Relaxed structures: Pt3SeS5

Biaxial strain was applied to a sheet of Pt3SeS5 in its plane. Positive strain is tensile. Only the atoms relaxed in the strained cells.

A sheet of Pt3SeS5, relaxed in PBEsol (GPAW):
9
Lattice="6.1653 0 0 -3.0826 5.3393 0 0 0 15.5292" pbc="T T F"
Se 0 0 6.471
S 3.083 1.78 6.625
S 0 3.56 6.625
Pt 4.088 0 7.832
Pt 1.039 1.799 7.832
Pt -2.044 3.54 7.832
S 2.033 0 9.045
S -1.016 1.761 9.045
S 2.066 3.579 9.045

A sheet of Pt3SeS5, +0.75% biaxial strain in its plane, relaxed in PBEsol (GPAW):
9
Lattice="6.2116 0 0 -3.1058 5.3794 0 0 0 15.5292" pbc="T T F"
Se 0 0 6.488
S 3.106 1.793 6.64
S 0 3.586 6.64
Pt 4.118 0 7.831
Pt 1.047 1.813 7.831
Pt -2.059 3.567 7.831
S 2.048 0 9.029
S -1.024 1.773 9.029
S 2.082 3.606 9.029

A sheet of Pt3SeS5, +1.5% biaxial strain in its plane, relaxed in PBEsol (GPAW):
9
Lattice="6.2578 0 0 -3.1289 5.4194 0 0 0 15.5292" pbc="T T F"
Se 0 0 6.504
S 3.129 1.806 6.655
S 0 3.613 6.655
Pt 4.149 0 7.831
Pt 1.054 1.826 7.831
Pt -2.074 3.593 7.831
S 2.063 0 9.014
S -1.031 1.786 9.014
S 2.098 3.633 9.014

A sheet of Pt3SeS5, +2.25% biaxial strain in its plane, relaxed in PBEsol (GPAW):
9
Lattice="6.304 0 0 -3.152 5.4595 0 0 0 15.5292" pbc="T T F"
Se 0 0 6.521
S 3.152 1.82 6.67
S 0 3.64 6.67
Pt 4.179 0 7.831
Pt 1.062 1.84 7.831
Pt -2.09 3.619 7.831
S 2.077 0 8.999
S -1.039 1.799 8.999
S 2.113 3.66 8.999
